Relaxed structures: Mg3WN4

Biaxial strain was applied to Mg3WN4 in the (001) plane. Positive strain is tensile. Indices refer to the conventional cell of the ordered crystal (C2/m). On the hexagonal axes of the simpler crystal in which Mg and W aren't told apart, (001) is of the type {10-10}. The atoms and the rest of the lattice relaxed, so that the only stress is the imposed one.

Mg3WN4 (C2/m), -0.5% biaxial strain in the (001) plane, relaxed in HSE06 (VASP):
{"group": "C2/m", "cell": {"a": 8.87, "b": 7.087, "c": 6.105, "beta": 90.04}, "sites": [["Mg", "4i", 0.1145, 0, 0.6746], ["Mg", "8j", 0.1208, 0.2651, 0.1654], ["N", "4i", 0.1297, 0, 0.3244], ["N", "4i", 0.1332, 0.5, 0.3629], ["N", "8j", 0.1233, 0.273, 0.8209], ["W", "4i", 0.159, 0.5, 0.667]]}

Mg3WN4 (C2/m), -0.5% biaxial strain in the (001) plane, relaxed in PBEsol (VASP):
{"group": "C2/m", "cell": {"a": 8.774, "b": 7.096, "c": 6.138, "beta": 90.24}, "sites": [["Mg", "4i", 0.1155, 0, 0.6734], ["Mg", "8j", 0.1222, 0.2626, 0.165], ["N", "4i", 0.1282, 0.5, 0.3602], ["N", "4i", 0.1307, 0, 0.3274], ["N", "8j", 0.1236, 0.271, 0.8218], ["W", "4i", 0.1535, 0.5, 0.6664]]}

Mg3WN4 (C2/m), -0.5% biaxial strain in the (001) plane, relaxed in r2SCAN (VASP):
{"group": "C2/m", "cell": {"a": 8.85, "b": 7.093, "c": 6.116, "beta": 90.06}, "sites": [["Mg", "4i", 0.1148, 0, 0.6742], ["Mg", "8j", 0.1211, 0.264, 0.1653], ["N", "4i", 0.1293, 0, 0.3253], ["N", "4i", 0.1323, 0.5, 0.361], ["N", "8j", 0.1235, 0.2717, 0.8217], ["W", "4i", 0.1574, 0.5, 0.6669]]}

Mg3WN4 (C2/m), +0.5% biaxial strain in the (001) plane, relaxed in HSE06 (VASP):
{"group": "C2/m", "cell": {"a": 8.959, "b": 7.158, "c": 6.049, "beta": 90.12}, "sites": [["Mg", "4i", 0.1139, 0, 0.3229], ["Mg", "8j", 0.1195, 0.2665, 0.8331], ["N", "4i", 0.1279, 0, 0.6794], ["N", "4i", 0.1373, 0.5, 0.6371], ["N", "8j", 0.1232, 0.2746, 0.1805], ["W", "4i", 0.1629, 0.5, 0.3317]]}

Mg3WN4 (C2/m), +0.5% biaxial strain in the (001) plane, relaxed in PBEsol (VASP):
{"group": "C2/m", "cell": {"a": 8.862, "b": 7.168, "c": 6.079, "beta": 90.15}, "sites": [["Mg", "4i", 0.1149, 0, 0.6758], ["Mg", "8j", 0.1213, 0.2636, 0.1665], ["N", "4i", 0.1297, 0, 0.3243], ["N", "4i", 0.131, 0.5, 0.3598], ["N", "8j", 0.1235, 0.2721, 0.8202], ["W", "4i", 0.1568, 0.5, 0.6673]]}

Mg3WN4 (C2/m), +0.5% biaxial strain in the (001) plane, relaxed in r2SCAN (VASP):
{"group": "C2/m", "cell": {"a": 8.939, "b": 7.164, "c": 6.06, "beta": 90.06}, "sites": [["Mg", "4i", 0.1143, 0, 0.3233], ["Mg", "8j", 0.1199, 0.2652, 0.8332], ["N", "4i", 0.1278, 0, 0.6782], ["N", "4i", 0.136, 0.5, 0.6392], ["N", "8j", 0.1233, 0.273, 0.1798], ["W", "4i", 0.1611, 0.5, 0.332]]}

Mg3WN4 (C2/m), +1% biaxial strain in the (001) plane, relaxed in HSE06 (VASP):
{"group": "C2/m", "cell": {"a": 9.004, "b": 7.193, "c": 6.02, "beta": 90.2}, "sites": [["Mg", "4i", 0.1136, 0, 0.3215], ["Mg", "8j", 0.1188, 0.2671, 0.8322], ["N", "4i", 0.127, 0, 0.6814], ["N", "4i", 0.1396, 0.5, 0.6372], ["N", "8j", 0.1231, 0.2754, 0.1812], ["W", "4i", 0.1649, 0.5, 0.331]]}

Mg3WN4 (C2/m), +1% biaxial strain in the (001) plane, relaxed in PBEsol (VASP):
{"group": "C2/m", "cell": {"a": 8.906, "b": 7.203, "c": 6.05, "beta": 90.09}, "sites": [["Mg", "4i", 0.1147, 0, 0.6771], ["Mg", "8j", 0.1208, 0.2642, 0.1673], ["N", "4i", 0.129, 0, 0.3226], ["N", "4i", 0.1328, 0.5, 0.3596], ["N", "8j", 0.1235, 0.2727, 0.8194], ["W", "4i", 0.1586, 0.5, 0.6678]]}

Mg3WN4 (C2/m), +1% biaxial strain in the (001) plane, relaxed in r2SCAN (VASP):
{"group": "C2/m", "cell": {"a": 8.984, "b": 7.2, "c": 6.031, "beta": 90.12}, "sites": [["Mg", "4i", 0.114, 0, 0.322], ["Mg", "8j", 0.1193, 0.2658, 0.8324], ["N", "4i", 0.127, 0, 0.68], ["N", "4i", 0.1379, 0.5, 0.6393], ["N", "8j", 0.1232, 0.2738, 0.1805], ["W", "4i", 0.1629, 0.5, 0.3314]]}

Mg3WN4 (C2/m), +1% biaxial strain in the (001) plane, other dimensions held, relaxed in HSE06 (VASP):
{"group": "C2/m", "cell": {"a": 9.004, "b": 7.193, "c": 6.077, "beta": 90.03}, "sites": [["Mg", "4i", 0.1139, 0, 0.3229], ["Mg", "8j", 0.119, 0.2676, 0.8328], ["N", "4i", 0.127, 0, 0.6809], ["N", "4i", 0.1395, 0.5, 0.6355], ["N", "8j", 0.1233, 0.2759, 0.1809], ["W", "4i", 0.1649, 0.5, 0.3313]]}

Mg3WN4 (C2/m), +1% biaxial strain in the (001) plane, other dimensions held, relaxed in PBEsol (VASP):
{"group": "C2/m", "cell": {"a": 8.906, "b": 7.203, "c": 6.108, "beta": 90.2}, "sites": [["Mg", "4i", 0.1149, 0, 0.6757], ["Mg", "8j", 0.1209, 0.2647, 0.1668], ["N", "4i", 0.129, 0, 0.3231], ["N", "4i", 0.1328, 0.5, 0.3614], ["N", "8j", 0.1236, 0.2733, 0.8198], ["W", "4i", 0.1586, 0.5, 0.6675]]}

Mg3WN4 (C2/m), +1% biaxial strain in the (001) plane, other dimensions held, relaxed in r2SCAN (VASP):
{"group": "C2/m", "cell": {"a": 8.984, "b": 7.2, "c": 6.088, "beta": 90.01}, "sites": [["Mg", "4i", 0.1143, 0, 0.6767], ["Mg", "8j", 0.1194, 0.2663, 0.1671], ["N", "4i", 0.127, 0, 0.3205], ["N", "4i", 0.1379, 0.5, 0.3624], ["N", "8j", 0.1234, 0.2743, 0.8199], ["W", "4i", 0.163, 0.5, 0.6684]]}
